Relaxed structures: Li2RhPtGa4

One point defect at a time was put into Li2RhPtGa4: Li vacancy; Rh-on-Li antisite; C interstitial. The perfect cell has 32 atoms. Its lattice was held, and the atoms relaxed.

A neutral Li vacancy in Li2RhPtGa4 (R-3m), 32-atom cell, relaxed in PBE:
{"group": "R3m", "cell": {"a": 8.668, "c": 21.306}, "sites": [["Ga", "3a", 0, 0, 0.1268], ["Ga", "3a", 0, 0, 0.365], ["Ga", "3a", 0, 0, 0.6264], ["Ga", "3a", 0, 0, 0.8782], ["Ga", "9b", 0.004, 0.502, 0.1235], ["Ga", "9b", 0.0178, 0.5089, 0.8792], ["Ga", "9b", 0.168, 0.3361, 0.706], ["Ga", "9b", 0.1721, 0.3442, 0.9588], ["Li", "3a", 0, 0, 0.7512], ["Li", "9b", 0.0022, 0.5011, 0.249], ["Li", "9b", 0.1674, 0.3348, 0.0839], ["Pt", "3a", 0, 0, 0.5014], ["Pt", "9b", 0.0039, 0.502, 0.4988], ["Rh", "3a", 0, 0, 0.0002], ["Rh", "9b", 0.1689, 0.3379, 0.3345]]}

A neutral Rh-on-Li antisite in Li2RhPtGa4 (R-3m), 32-atom cell, relaxed in PBE:
{"group": "R3m", "cell": {"a": 8.668, "c": 21.306}, "sites": [["Ga", "3a", 0, 0, 0.1241], ["Ga", "3a", 0, 0, 0.3735], ["Ga", "3a", 0, 0, 0.6289], ["Ga", "3a", 0, 0, 0.8784], ["Ga", "9b", 0.0015, 0.5007, 0.3725], ["Ga", "9b", 0.0015, 0.5008, 0.1225], ["Ga", "9b", 0.0021, 0.5011, 0.877], ["Ga", "9b", 0.1667, 0.3334, 0.9601], ["Li", "3a", 0, 0, 0.7523], ["Li", "9b", 0.0018, 0.5009, 0.7501], ["Li", "9b", 0.0021, 0.5011, 0.249], ["Pt", "3a", 0, 0, 0.5014], ["Pt", "9b", 0.002, 0.501, 0.4995], ["Rh", "3a", 0, 0, 0.0008], ["Rh", "3a", 0, 0, 0.2502], ["Rh", "9b", 0.0031, 0.5015, 0.9995]]}

A neutral C interstitial in Li2RhPtGa4 (R-3m), 32-atom cell, relaxed in PBE:
33
Lattice="-4.3339 7.5065 0 -8.6677 0 0 0 5.0043 7.102" pbc="T T T"
Rh -4.233 0.052 0.017
Rh -2.181 3.743 0.018
Rh -6.41 3.827 0.025
Ga -8.632 2.523 0.767
Ga -10.773 6.273 0.762
Ga -4.318 2.522 0.952
Ga -6.685 6.161 1.031
C -4.996 7.17 1.122
Li -8.782 4.917 1.732
Li -4.333 5.102 1.746
Li -6.465 8.737 1.788
Li -10.919 8.707 1.853
Ga -2.237 3.727 2.622
Ga -6.504 3.752 2.623
Ga -8.682 7.485 2.622
Ga -4.449 7.455 2.979
Pt -8.697 2.487 3.432
Pt -2.216 6.249 3.435
Pt -8.673 9.986 3.615
Pt -6.651 6.163 3.839
Ga -8.83 4.924 4.25
Ga -4.315 5.018 4.518
Ga -10.835 8.757 4.488
Ga -6.467 8.761 4.532
Li -6.482 3.791 5.25
Li -8.623 7.499 5.256
Li -6.535 11.237 5.389
Li -4.213 7.551 5.497
Ga -2.101 6.256 6.22
Ga -4.297 10.048 6.192
Ga -8.665 10.011 6.269
Ga -6.26 6.404 6.358
Rh -8.353 5.164 6.637
